Relaxed structures: C4H7I2NS2

In C4H7I2NS2, every S atom was replaced by O, Se or Te. Each began in the structure of C4H7I2NS2, and the atoms and the lattice relaxed within its symmetry.

C4H7I2NS2 (Cc), relaxed in PBEsol:
{"group": "Cc", "cell": {"a": 16.523, "b": 5.835, "c": 12.96, "beta": 127.77}, "sites": [["C", "4a", 0.1887, 0.2826, 0.2432], ["C", "4a", 0.2201, 0.4362, 0.3564], ["C", "4a", 0.3123, 0.3781, 0.5955], ["C", "4a", 0.3387, 0.133, 0.4647], ["H", "4a", 0.1215, 0.1769, 0.2102], ["H", "4a", 0.1536, 0.4836, 0.3524], ["H", "4a", 0.1731, 0.3767, 0.1594], ["H", "4a", 0.2483, 0.3235, 0.5956], ["H", "4a", 0.2583, 0.4043, 0.86], ["H", "4a", 0.3197, 0.4337, 0.1032], ["H", "4a", 0.3842, 0.3013, 0.6794], ["I", "4a", 0.0872, 0.0722, 0.9049], ["I", "4a", 0.4999, 0.2877, 0.9992], ["N", "4a", 0.2924, 0.3062, 0.4755], ["S", "4a", 0.2964, 0.0888, 0.3064], ["S", "4a", 0.4292, 0.031, 0.0946]]}

C4H7I2NS2 (Cc), relaxed in r2SCAN:
{"group": "Cc", "cell": {"a": 16.465, "b": 5.989, "c": 12.932, "beta": 126.9}, "sites": [["C", "4a", 0.1898, 0.2883, 0.2438], ["C", "4a", 0.219, 0.4341, 0.3574], ["C", "4a", 0.3121, 0.3808, 0.5954], ["C", "4a", 0.3387, 0.141, 0.4635], ["H", "4a", 0.1228, 0.1876, 0.2087], ["H", "4a", 0.1531, 0.4714, 0.3552], ["H", "4a", 0.1773, 0.3833, 0.1639], ["H", "4a", 0.2493, 0.3278, 0.5969], ["H", "4a", 0.2543, 0.4084, 0.8607], ["H", "4a", 0.3183, 0.4376, 0.101], ["H", "4a", 0.3827, 0.3087, 0.6772], ["I", "4a", 0.0004, 0.2165, 0.498], ["I", "4a", 0.0881, 0.0748, 0.9064], ["N", "4a", 0.2926, 0.3085, 0.4754], ["S", "4a", 0.2965, 0.0981, 0.3057], ["S", "4a", 0.4286, 0.0187, 0.0911]]}

C4H7I2NS2 (Cc), relaxed in HSE06:
{"group": "Cc", "cell": {"a": 17.452, "b": 6.085, "c": 13.991, "beta": 127.71}, "sites": [["C", "4a", 0.1088, 0.3399, 0.6399], ["C", "4a", 0.1254, 0.3784, 0.0385], ["C", "4a", 0.1806, 0.4901, 0.7439], ["C", "4a", 0.484, 0.1205, 0.917], ["H", "4a", 0.0489, 0.2975, 0.6414], ["H", "4a", 0.1426, 0.1879, 0.6402], ["H", "4a", 0.1462, 0.4085, 0.272], ["H", "4a", 0.2408, 0.4015, 0.8218], ["H", "4a", 0.4221, 0.0862, 0.9159], ["H", "4a", 0.4739, 0.0402, 0.8406], ["H", "4a", 0.4902, 0.2974, 0.9105], ["I", "4a", 0.2511, 0.0273, 0.5038], ["I", "4a", 0.4123, 0.3091, 0.5807], ["N", "4a", 0.0713, 0.4591, 0.5288], ["S", "4a", 0.0987, 0.23, 0.919], ["S", "4a", 0.2263, 0.3299, 0.1856]]}

C4H7I2NSe2 (Cc), relaxed in r2SCAN:
{"group": "Cc", "cell": {"a": 16.849, "b": 6.063, "c": 12.909, "beta": 127.39}, "sites": [["C", "4a", 0.1855, 0.3, 0.2382], ["C", "4a", 0.222, 0.438, 0.3571], ["C", "4a", 0.311, 0.3781, 0.5951], ["C", "4a", 0.3379, 0.141, 0.4649], ["H", "4a", 0.1209, 0.2, 0.207], ["H", "4a", 0.1603, 0.4854, 0.3586], ["H", "4a", 0.1696, 0.3974, 0.1571], ["H", "4a", 0.2524, 0.3114, 0.5987], ["H", "4a", 0.2606, 0.4121, 0.8622], ["H", "4a", 0.3094, 0.4422, 0.0961], ["H", "4a", 0.3839, 0.3214, 0.679], ["I", "4a", 0.0009, 0.2099, 0.5042], ["I", "4a", 0.0907, 0.0671, 0.9065], ["N", "4a", 0.2931, 0.3076, 0.475], ["Se", "4a", 0.2955, 0.0947, 0.2941], ["Se", "4a", 0.4299, 0.0368, 0.1066]]}

C4H7I2NSe2 (Cc), relaxed in HSE06:
{"group": "Cc", "cell": {"a": 17.703, "b": 6.181, "c": 13.764, "beta": 128.79}, "sites": [["C", "4a", 0.1833, 0.2791, 0.2465], ["C", "4a", 0.2228, 0.4175, 0.3596], ["C", "4a", 0.3158, 0.3631, 0.5876], ["C", "4a", 0.3349, 0.1279, 0.4616], ["H", "4a", 0.1219, 0.1812, 0.22], ["H", "4a", 0.1638, 0.3726, 0.1669], ["H", "4a", 0.1652, 0.4689, 0.3624], ["H", "4a", 0.2601, 0.4384, 0.8623], ["H", "4a", 0.2615, 0.301, 0.5942], ["H", "4a", 0.315, 0.4606, 0.088], ["H", "4a", 0.3876, 0.3074, 0.6666], ["I", "4a", 0.0851, 0.0498, 0.9169], ["I", "4a", 0.4966, 0.2837, 0.0015], ["N", "4a", 0.2932, 0.2906, 0.4719], ["Se", "4a", 0.2887, 0.0809, 0.298], ["Se", "4a", 0.4279, 0.0433, 0.0964]]}

C4H7I2NTe2 (Cc), relaxed in r2SCAN:
{"group": "Cc", "cell": {"a": 17.973, "b": 6.242, "c": 13.182, "beta": 130.16}, "sites": [["C", "4a", 0.1754, 0.3067, 0.2304], ["C", "4a", 0.2248, 0.4343, 0.3562], ["C", "4a", 0.3147, 0.3687, 0.5956], ["C", "4a", 0.3366, 0.1379, 0.4659], ["H", "4a", 0.1143, 0.2129, 0.2047], ["H", "4a", 0.1524, 0.4067, 0.1472], ["H", "4a", 0.1721, 0.4957, 0.3646], ["H", "4a", 0.2569, 0.3092, 0.5942], ["H", "4a", 0.2656, 0.4294, 0.8613], ["H", "4a", 0.3161, 0.4568, 0.0992], ["H", "4a", 0.3853, 0.3092, 0.6829], ["I", "4a", 0.097, 0.0572, 0.912], ["I", "4a", 0.4974, 0.2931, 0.0108], ["N", "4a", 0.2952, 0.3004, 0.4748], ["Te", "4a", 0.2827, 0.0811, 0.2716], ["Te", "4a", 0.437, 0.0608, 0.129]]}

C4H7I2NTe2 (Cc), relaxed in HSE06:
{"group": "Cc", "cell": {"a": 18.724, "b": 6.4, "c": 13.63, "beta": 131.9}, "sites": [["C", "4a", 0.1733, 0.2886, 0.2319], ["C", "4a", 0.226, 0.4117, 0.3574], ["C", "4a", 0.3196, 0.3462, 0.5942], ["C", "4a", 0.3339, 0.121, 0.4631], ["H", "4a", 0.1134, 0.2004, 0.2069], ["H", "4a", 0.1489, 0.3863, 0.1494], ["H", "4a", 0.1764, 0.4747, 0.3664], ["H", "4a", 0.2629, 0.2953, 0.5921], ["H", "4a", 0.266, 0.4578, 0.8621], ["H", "4a", 0.3247, 0.4838, 0.1002], ["H", "4a", 0.3885, 0.2821, 0.68], ["I", "4a", 0.0908, 0.0401, 0.9191], ["I", "4a", 0.4932, 0.2886, 0.0104], ["N", "4a", 0.2959, 0.2796, 0.4737], ["Te", "4a", 0.275, 0.0665, 0.2698], ["Te", "4a", 0.4349, 0.0734, 0.1236]]}

C4H7I2NSe2 (Cc), held on the lattice of C4H7I2NS2, relaxed in PBEsol:
{"group": "Cc", "cell": {"a": 16.539, "b": 5.831, "c": 12.971, "beta": 127.78}, "sites": [["C", "4a", 0.1868, 0.2968, 0.2395], ["C", "4a", 0.223, 0.4437, 0.3561], ["C", "4a", 0.3081, 0.3782, 0.5926], ["C", "4a", 0.3397, 0.1344, 0.4676], ["H", "4a", 0.1204, 0.1902, 0.2083], ["H", "4a", 0.1581, 0.4997, 0.8538], ["H", "4a", 0.1697, 0.3957, 0.1562], ["H", "4a", 0.2494, 0.2972, 0.5961], ["H", "4a", 0.2647, 0.4015, 0.8625], ["H", "4a", 0.3014, 0.4337, 0.092], ["H", "4a", 0.3851, 0.3277, 0.6789], ["I", "4a", 0.0029, 0.1992, 0.5076], ["I", "4a", 0.0892, 0.0756, 0.903], ["N", "4a", 0.2926, 0.3087, 0.4746], ["Se", "4a", 0.3007, 0.0853, 0.2995], ["Se", "4a", 0.4318, 0.0487, 0.112]]}

C4H7I2NSe2 (Cc), held on the lattice of C4H7I2NS2, relaxed in r2SCAN:
{"group": "Cc", "cell": {"a": 16.496, "b": 5.983, "c": 12.952, "beta": 127.01}, "sites": [["C", "4a", 0.1872, 0.301, 0.2398], ["C", "4a", 0.2214, 0.4416, 0.3565], ["C", "4a", 0.3086, 0.3834, 0.5926], ["C", "4a", 0.3394, 0.1425, 0.4665], ["H", "4a", 0.1212, 0.1992, 0.2073], ["H", "4a", 0.1571, 0.4875, 0.3561], ["H", "4a", 0.1727, 0.3993, 0.1599], ["H", "4a", 0.2513, 0.3062, 0.5981], ["H", "4a", 0.2601, 0.405, 0.862], ["H", "4a", 0.3013, 0.4353, 0.0899], ["H", "4a", 0.3843, 0.3368, 0.6765], ["I", "4a", 0.0034, 0.2056, 0.5074], ["I", "4a", 0.0916, 0.0756, 0.9063], ["N", "4a", 0.2928, 0.3117, 0.4744], ["Se", "4a", 0.3001, 0.0937, 0.2986], ["Se", "4a", 0.4309, 0.036, 0.1087]]}

C4H7I2NSe2 (Cc), held on the lattice of C4H7I2NS2, relaxed in HSE06:
{"group": "Cc", "cell": {"a": 17.504, "b": 6.097, "c": 14.032, "beta": 128.0}, "sites": [["C", "4a", 0.1111, 0.3359, 0.6386], ["C", "4a", 0.1241, 0.3723, 0.0376], ["C", "4a", 0.1828, 0.4753, 0.7478], ["C", "4a", 0.4812, 0.1079, 0.9181], ["H", "4a", 0.051, 0.2856, 0.6378], ["H", "4a", 0.1449, 0.1887, 0.6346], ["H", "4a", 0.1482, 0.4242, 0.2754], ["H", "4a", 0.2408, 0.3796, 0.8241], ["H", "4a", 0.421, 0.0454, 0.9145], ["H", "4a", 0.475, 0.0497, 0.8402], ["H", "4a", 0.4798, 0.2866, 0.9169], ["I", "4a", 0.2478, 0.0452, 0.4988], ["I", "4a", 0.4191, 0.3177, 0.585], ["N", "4a", 0.072, 0.4643, 0.5291], ["Se", "4a", 0.0862, 0.1999, 0.9061], ["Se", "4a", 0.238, 0.3259, 0.195]]}
